Computed properties of CdMn2Rh3 (P4/mmm)

This crystal was built from MgMn2Rh3 (P4/mmm) by replacing Mg by Cd.

Method
Structure relaxed by r2SCAN in the program VASP. Also run on that structure: LDA (GPAW). Relaxed separately: PBEsol (VASP) and the machine-learned potential PET-OMat-S.

Computing times, on virtual CPUs of a shared Intel Xeon server
Method | k-points | One run
r2SCAN (VASP) | 12×12×4 | not given
PBEsol (VASP) | 12×12×4 | not given
LDA (GPAW) | 12×12×4 | 92 s on 8 CPUs
PET-OMat-S | n/a | under 1 s on 1 CPU
PBEsol+DMFT (w2dynamics) | 16×16×6 | not given
One run is the wall time to compute the 6-atom cell from scratch, at fixed geometry with those k-points, plus any analysis of its bands, orbitals and charges, which differs between methods. DMFT's k-points and times are for primitive cells, which can have fewer atoms, and one run covers its bands and all the iterations of its loop.

r2SCAN tends to overstate a metal's moments. The formation energy's elemental references include antiferromagnetic fcc Mn. Optical values are for the mean permittivity over polarisations, from direct transitions, broadened by 0.1 eV or more, and lack excitons, local fields and phonons. They have a k-mesh of their own (20×20×8), which can leave them a few per cent off. Free electrons have Gaussian fillings of 0.2 eV here, and an assumed damping of 0.1 eV. In tests on known metals, the reflectance of orange or red light was typically 5 points off, but up to 30 in coloured ones such as copper and gold. In tests on known crystals, the index and extinction at 193 nm were typically 0.1 off, and at times 0.6. Bulk CdMn2Rh3 was computed with parallel spins. At its relaxed geometry under PBEsol, the lower of two antiparallel starts ends within 15 meV per magnetic atom, so the true order is left open.

Structure
data_CdMn2Rh3
_symmetry_space_group_name_H-M 'P4/mmm'
_symmetry_Int_Tables_number 123
_cell_length_a 3.038
_cell_length_b 3.038
_cell_length_c 9.566
_cell_angle_alpha 90
_cell_angle_beta 90
_cell_angle_gamma 90
loop_
_atom_site_label
_atom_site_fract_x
_atom_site_fract_y
_atom_site_fract_z
Cd1 0 0 0
Mn1 0 0 0.3427
Rh1 0.5 0.5 0.5
Rh2 0.5 0.5 0.1914

Properties
Property | r2SCAN | PBEsol | PET-OMat-S | LDA
Formation energy (eV/atom) | −0.324 | −0.098 | −0.167 | n/a
Spin moment per atom (μB) | 1.39 | 1.25 | n/a | 1.27
Volume per atom (Å³) | 14.72 | 14.16 | 14.85 | n/a
Reflectance at 589 nm (%) | 56.5 | 59.1 | n/a | n/a
Refractive index at 589 nm | 2.72 | 3.23 | n/a | n/a
Extinction coefficient at 193 nm | 1.84 | 1.83 | n/a | n/a

It has no band gap in r2SCAN, and the states at the Fermi level are mainly Rh d and Mn d. Dynamical mean-field theory (PBEsol+DMFT in w2dynamics; U = 6 eV and J = 0.76 eV on Mn d; U = 4.5 eV and J = 0.67 eV on Rh d) describes the paramagnet at 600 K. Such results depend on U and J. The paramagnet is a bad metal, in which d electrons of Mn scatter too strongly to form quasiparticles, so it has no mass enhancement. It has unscreened d moments of up to 3.8 μB.

Stability
At 0 K, PET-OMat-S finds no imaginary vibration in a supercell of 24 atoms.